Relaxed structures: Ni3ZnSi2

In Ni3ZnSi2, one Ni atom in 18 was replaced by Al, Co or Pd. All runs used one cell of 36 atoms, in which the atoms and the lattice relaxed.

Ni3ZnSi2 (P6/mmm), relaxed in PBEsol:
{"group": "P6/mmm", "cell": {"a": 4.902, "c": 3.688}, "sites": [["Ni", "3f", 0, 0.5, 0], ["Si", "2d", "1/3", "2/3", 0.5], ["Zn", "1a", 0, 0, 0]]}

Al substituting for Ni in Ni3ZnSi2 (P6/mmm), 1 in 18, relaxed in r2SCAN:
{"group": "C2/m", "cell": {"a": 14.797, "b": 8.54, "c": 8.911, "beta": 123.63}, "sites": [["Al", "2b", 0, 0.5, 0], ["Ni", "2c", 0, 0, 0.5], ["Ni", "4e", 0.25, 0.25, 0], ["Ni", "4f", 0.25, 0.25, 0.5], ["Ni", "4i", 0.1598, 0.5, 0.4836], ["Ni", "4i", 0.1645, 0, 0.9996], ["Ni", "8j", 0.0837, 0.2557, 0.0026], ["Ni", "8j", 0.0869, 0.2477, 0.5127], ["Si", "8j", 0.08, 0.1653, 0.7514], ["Si", "8j", 0.0836, 0.308, 0.2607], ["Si", "8j", 0.2487, 0.1595, 0.2511], ["Zn", "2a", 0, 0, 0], ["Zn", "2d", 0, 0.5, 0.5], ["Zn", "4i", 0.1707, 0, 0.5089], ["Zn", "4i", 0.1741, 0.5, 0.0031]]}

Al substituting for Ni in Ni3ZnSi2 (P6/mmm), 1 in 18, relaxed in PBEsol:
{"group": "C2/m", "cell": {"a": 14.771, "b": 8.517, "c": 8.902, "beta": 123.59}, "sites": [["Al", "2b", 0, 0.5, 0], ["Ni", "2c", 0, 0, 0.5], ["Ni", "4e", 0.25, 0.25, 0], ["Ni", "4f", 0.25, 0.25, 0.5], ["Ni", "4i", 0.1599, 0.5, 0.4836], ["Ni", "4i", 0.1645, 0, 0.9998], ["Ni", "8j", 0.0839, 0.2556, 0.0028], ["Ni", "8j", 0.0867, 0.2478, 0.5122], ["Si", "8j", 0.0805, 0.1652, 0.7515], ["Si", "8j", 0.0836, 0.3079, 0.2605], ["Si", "8j", 0.2492, 0.1598, 0.2513], ["Zn", "2a", 0, 0, 0], ["Zn", "2d", 0, 0.5, 0.5], ["Zn", "4i", 0.1704, 0, 0.5083], ["Zn", "4i", 0.1739, 0.5, 0.0026]]}

Co substituting for Ni in Ni3ZnSi2 (P6/mmm), 1 in 18, relaxed in r2SCAN:
{"group": "C2/m", "cell": {"a": 14.73, "b": 8.516, "c": 8.859, "beta": 123.66}, "sites": [["Co", "2a", 0, 0, 0], ["Ni", "2d", 0, 0.5, 0.5], ["Ni", "4e", 0.25, 0.25, 0], ["Ni", "4f", 0.25, 0.25, 0.5], ["Ni", "4i", 0.1677, 0.5, 0.002], ["Ni", "4i", 0.1683, 0, 0.5047], ["Ni", "8j", 0.0822, 0.2498, 0.4962], ["Ni", "8j", 0.0827, 0.2508, 0.9978], ["Si", "8j", 0.0842, 0.1609, 0.2484], ["Si", "8j", 0.085, 0.3347, 0.75], ["Si", "8j", 0.2499, 0.1696, 0.7504], ["Zn", "2b", 0, 0.5, 0], ["Zn", "2c", 0, 0, 0.5], ["Zn", "4i", 0.1651, 0, 0.9988], ["Zn", "4i", 0.1659, 0.5, 0.4979]]}

Co substituting for Ni in Ni3ZnSi2 (P6/mmm), 1 in 18, relaxed in PBEsol:
{"group": "C2/m", "cell": {"a": 14.7, "b": 8.499, "c": 8.847, "beta": 123.63}, "sites": [["Co", "2a", 0, 0, 0], ["Ni", "2d", 0, 0.5, 0.5], ["Ni", "4e", 0.25, 0.25, 0], ["Ni", "4f", 0.25, 0.25, 0.5], ["Ni", "4i", 0.1675, 0.5, 0.0016], ["Ni", "4i", 0.1681, 0, 0.5043], ["Ni", "8j", 0.0823, 0.2497, 0.4966], ["Ni", "8j", 0.0827, 0.2507, 0.9982], ["Si", "8j", 0.084, 0.1613, 0.2485], ["Si", "8j", 0.0847, 0.3344, 0.75], ["Si", "8j", 0.2499, 0.169, 0.7504], ["Zn", "2b", 0, 0.5, 0], ["Zn", "2c", 0, 0, 0.5], ["Zn", "4i", 0.1653, 0, 0.9991], ["Zn", "4i", 0.1661, 0.5, 0.4984]]}

Pd substituting for Ni in Ni3ZnSi2 (P6/mmm), 1 in 18, relaxed in r2SCAN:
{"group": "C2/m", "cell": {"a": 14.808, "b": 8.593, "c": 8.884, "beta": 123.76}, "sites": [["Ni", "2d", 0, 0.5, 0.5], ["Ni", "4e", 0.25, 0.25, 0], ["Ni", "4f", 0.25, 0.25, 0.5], ["Ni", "4i", 0.1611, 0, 0.4858], ["Ni", "4i", 0.1687, 0.5, 0.0015], ["Ni", "8j", 0.0843, 0.2512, 0.5043], ["Ni", "8j", 0.0854, 0.2578, 0.0032], ["Pd", "2a", 0, 0, 0], ["Si", "8j", 0.082, 0.1872, 0.252], ["Si", "8j", 0.0827, 0.3356, 0.7505], ["Si", "8j", 0.2479, 0.1608, 0.7467], ["Zn", "2b", 0, 0.5, 0], ["Zn", "2c", 0, 0, 0.5], ["Zn", "4i", 0.1696, 0.5, 0.5066], ["Zn", "4i", 0.1702, 0, 0.0021]]}

Pd substituting for Ni in Ni3ZnSi2 (P6/mmm), 1 in 18, relaxed in PBEsol:
{"group": "C2/m", "cell": {"a": 14.781, "b": 8.568, "c": 8.874, "beta": 123.73}, "sites": [["Ni", "2d", 0, 0.5, 0.5], ["Ni", "4e", 0.25, 0.25, 0], ["Ni", "4f", 0.25, 0.25, 0.5], ["Ni", "4i", 0.1614, 0, 0.4865], ["Ni", "4i", 0.1686, 0.5, 0.0016], ["Ni", "8j", 0.0842, 0.2511, 0.5039], ["Ni", "8j", 0.0854, 0.2573, 0.0029], ["Pd", "2a", 0, 0, 0], ["Si", "8j", 0.0822, 0.1859, 0.2519], ["Si", "8j", 0.083, 0.3355, 0.7504], ["Si", "8j", 0.2479, 0.1614, 0.7468], ["Zn", "2b", 0, 0.5, 0], ["Zn", "2c", 0, 0, 0.5], ["Zn", "4i", 0.1692, 0.5, 0.5056], ["Zn", "4i", 0.1703, 0, 0.0025]]}
